Relaxed structures: W

Biaxial strain was applied to pure W in the (110) plane. Positive strain is tensile. The atoms and the rest of the lattice relaxed, so that the only stress is the imposed one.

W (Pm-3n), -2.4% biaxial strain in the (110) plane, relaxed in r2SCAN (our DFT code):
{"group": "Cccm", "cell": {"a": 6.975, "b": 7.31, "c": 4.932}, "sites": [["W", "4b", 0, 0.5, 0.25], ["W", "4e", 0.25, 0.25, 0], ["W", "8l", 0.1247, 0.1252, 0.5]]}

W (Pm-3n), -2.4% biaxial strain in the (110) plane, relaxed in PBEsol (our DFT code):
{"group": "Cccm", "cell": {"a": 6.946, "b": 7.282, "c": 4.911}, "sites": [["W", "4b", 0, 0.5, 0.25], ["W", "4e", 0.25, 0.25, 0], ["W", "8l", 0.1249, 0.125, 0.5]]}

W (Pm-3n), -2.4% biaxial strain in the (110) plane, relaxed in LDA (VASP):
{"group": "Cccm", "cell": {"a": 6.901, "b": 7.241, "c": 4.879}, "sites": [["W", "4b", 0, 0.5, 0.25], ["W", "4e", 0.25, 0.25, 0], ["W", "8l", 0.1248, 0.1251, 0.5]]}

W (Pm-3n), -2.4% biaxial strain in the (110) plane, relaxed in HSE06 (our DFT code):
{"group": "Cccm", "cell": {"a": 6.962, "b": 7.297, "c": 4.923}, "sites": [["W", "4b", 0, 0.5, 0.25], ["W", "4e", 0.25, 0.25, 0], ["W", "8l", 0.1243, 0.1257, 0.5]]}

W (Pm-3n), -1.2% biaxial strain in the (110) plane, relaxed in r2SCAN (our DFT code):
{"group": "Cccm", "cell": {"a": 7.06, "b": 7.224, "c": 4.992}, "sites": [["W", "4b", 0, 0.5, 0.25], ["W", "4e", 0.25, 0.25, 0], ["W", "8l", 0.1248, 0.1252, 0.5]]}

W (Pm-3n), -1.2% biaxial strain in the (110) plane, relaxed in PBEsol (our DFT code):
{"group": "Cccm", "cell": {"a": 7.031, "b": 7.196, "c": 4.972}, "sites": [["W", "4b", 0, 0.5, 0.25], ["W", "4e", 0.25, 0.25, 0], ["W", "8l", 0.1249, 0.125, 0.5]]}

W (Pm-3n), -1.2% biaxial strain in the (110) plane, relaxed in LDA (VASP):
{"group": "Cccm", "cell": {"a": 6.985, "b": 7.153, "c": 4.939}, "sites": [["W", "4b", 0, 0.5, 0.25], ["W", "4e", 0.25, 0.25, 0], ["W", "8l", 0.1249, 0.1251, 0.5]]}

W (Pm-3n), -1.2% biaxial strain in the (110) plane, relaxed in HSE06 (our DFT code):
{"group": "Cccm", "cell": {"a": 7.048, "b": 7.213, "c": 4.983}, "sites": [["W", "4b", 0, 0.5, 0.25], ["W", "4e", 0.25, 0.25, 0], ["W", "8l", 0.1246, 0.1254, 0.5]]}

W (Pm-3n), +1.2% biaxial strain in the (110) plane, relaxed in r2SCAN (our DFT code):
{"group": "Cccm", "cell": {"a": 7.073, "b": 7.232, "c": 5.114}, "sites": [["W", "4b", 0, 0.5, 0.25], ["W", "4e", 0.25, 0.25, 0], ["W", "8l", 0.1248, 0.1252, 0.5]]}

W (Pm-3n), +1.2% biaxial strain in the (110) plane, relaxed in PBEsol (our DFT code):
{"group": "Cccm", "cell": {"a": 7.042, "b": 7.202, "c": 5.092}, "sites": [["W", "4b", 0, 0.5, 0.25], ["W", "4e", 0.25, 0.25, 0], ["W", "8l", 0.125, 0.1251, 0.5]]}

W (Pm-3n), +1.2% biaxial strain in the (110) plane, relaxed in LDA (VASP):
{"group": "Cccm", "cell": {"a": 6.993, "b": 7.155, "c": 5.059}, "sites": [["W", "4b", 0, 0.5, 0.25], ["W", "4e", 0.25, 0.25, 0], ["W", "8l", 0.1249, 0.1252, 0.5]]}

W (Pm-3n), +1.2% biaxial strain in the (110) plane, relaxed in HSE06 (our DFT code):
{"group": "Cccm", "cell": {"a": 7.059, "b": 7.219, "c": 5.105}, "sites": [["W", "4b", 0, 0.5, 0.25], ["W", "4e", 0.25, 0.25, 0], ["W", "8l", 0.1245, 0.1255, 0.5]]}

W (Pm-3n), +2.4% biaxial strain in the (110) plane, relaxed in r2SCAN (our DFT code):
{"group": "Cccm", "cell": {"a": 7.004, "b": 7.318, "c": 5.174}, "sites": [["W", "4b", 0, 0.5, 0.25], ["W", "4e", 0.25, 0.25, 0], ["W", "8l", 0.1245, 0.1255, 0.5]]}

W (Pm-3n), +2.4% biaxial strain in the (110) plane, relaxed in PBEsol (our DFT code):
{"group": "Cccm", "cell": {"a": 6.973, "b": 7.287, "c": 5.153}, "sites": [["W", "4b", 0, 0.5, 0.25], ["W", "4e", 0.25, 0.25, 0], ["W", "8l", 0.1248, 0.1253, 0.5]]}

W (Pm-3n), +2.4% biaxial strain in the (110) plane, relaxed in LDA (VASP):
{"group": "Cccm", "cell": {"a": 6.92, "b": 7.24, "c": 5.119}, "sites": [["W", "4b", 0, 0.5, 0.25], ["W", "4e", 0.25, 0.25, 0], ["W", "8l", 0.1247, 0.1254, 0.5]]}

W (Pm-3n), +2.4% biaxial strain in the (110) plane, relaxed in HSE06 (our DFT code):
{"group": "Cccm", "cell": {"a": 6.991, "b": 7.305, "c": 5.165}, "sites": [["W", "4b", 0, 0.5, 0.25], ["W", "4e", 0.25, 0.25, 0], ["W", "8l", 0.1241, 0.1258, 0.5]]}

W (Pm-3n), +2.4% biaxial strain in the (110) plane, other dimensions held, relaxed in r2SCAN (our DFT code):
{"group": "Cccm", "cell": {"a": 7.146, "b": 7.318, "c": 5.174}, "sites": [["W", "4b", 0, 0.5, 0.25], ["W", "4e", 0.25, 0.25, 0], ["W", "8l", 0.1246, 0.1254, 0.5]]}

W (Pm-3n), +2.4% biaxial strain in the (110) plane, other dimensions held, relaxed in PBEsol (our DFT code):
{"group": "Cccm", "cell": {"a": 7.116, "b": 7.287, "c": 5.153}, "sites": [["W", "4b", 0, 0.5, 0.25], ["W", "4e", 0.25, 0.25, 0], ["W", "8l", 0.1248, 0.1252, 0.5]]}

W (Pm-3n), +2.4% biaxial strain in the (110) plane, other dimensions held, relaxed in LDA (VASP):
{"group": "Cccm", "cell": {"a": 7.07, "b": 7.24, "c": 5.119}, "sites": [["W", "4b", 0, 0.5, 0.25], ["W", "4e", 0.25, 0.25, 0], ["W", "8l", 0.1248, 0.1252, 0.5]]}

W (Pm-3n), +2.4% biaxial strain in the (110) plane, other dimensions held, relaxed in HSE06 (our DFT code):
{"group": "Cccm", "cell": {"a": 7.133, "b": 7.305, "c": 5.165}, "sites": [["W", "4b", 0, 0.5, 0.25], ["W", "4e", 0.25, 0.25, 0], ["W", "8l", 0.1243, 0.1256, 0.5]]}
